Relaxed structures: Mg2CdSnO4

In Mg2CdSnO4, every Sn atom was replaced by Cu, Zn, Ge or Pb. Each began in the structure of Mg2CdSnO4, and the atoms and the lattice relaxed within its symmetry.

Mg2CdSnO4 (P4mm), unstable to distortion according to a learned potential, relaxed in rev-vdW-DF2 (VASP):
{"group": "P4mm", "cell": {"a": 3.918, "c": 7.457}, "sites": [["Cd", "1a", 0, 0, 0.0818], ["Mg", "1a", 0, 0, 0.6453], ["Mg", "1b", 0.5, 0.5, 0.9112], ["O", "2c", 0, 0.5, 0.5442], ["O", "2c", 0, 0.5, 0.9338], ["Sn", "1b", 0.5, 0.5, 0.4056]]}

Mg2CdZnO4 (P4mm), unstable to distortion according to a learned potential, relaxed in rev-vdW-DF2 (VASP):
{"group": "P4mm", "cell": {"a": 3.921, "c": 6.171}, "sites": [["Cd", "1a", 0, 0, 0.1512], ["Mg", "1a", 0, 0, 0.6444], ["Mg", "1b", 0.5, 0.5, 0.9212], ["O", "2c", 0, 0.5, 0.4813], ["O", "2c", 0, 0.5, 0.9438], ["Zn", "1b", 0.5, 0.5, 0.4329]]}

Mg2CdGeO4 (P4mm), held on the lattice of Mg2CdSnO4, relaxed in rev-vdW-DF2 (VASP):
{"group": "P4mm", "cell": {"a": 3.917, "c": 7.459}, "sites": [["Cd", "1a", 0, 0, 0.0841], ["Ge", "1b", 0.5, 0.5, 0.4189], ["Mg", "1a", 0, 0, 0.6234], ["Mg", "1b", 0.5, 0.5, 0.9151], ["O", "2c", 0, 0.5, 0.5358], ["O", "2c", 0, 0.5, 0.9435]]}
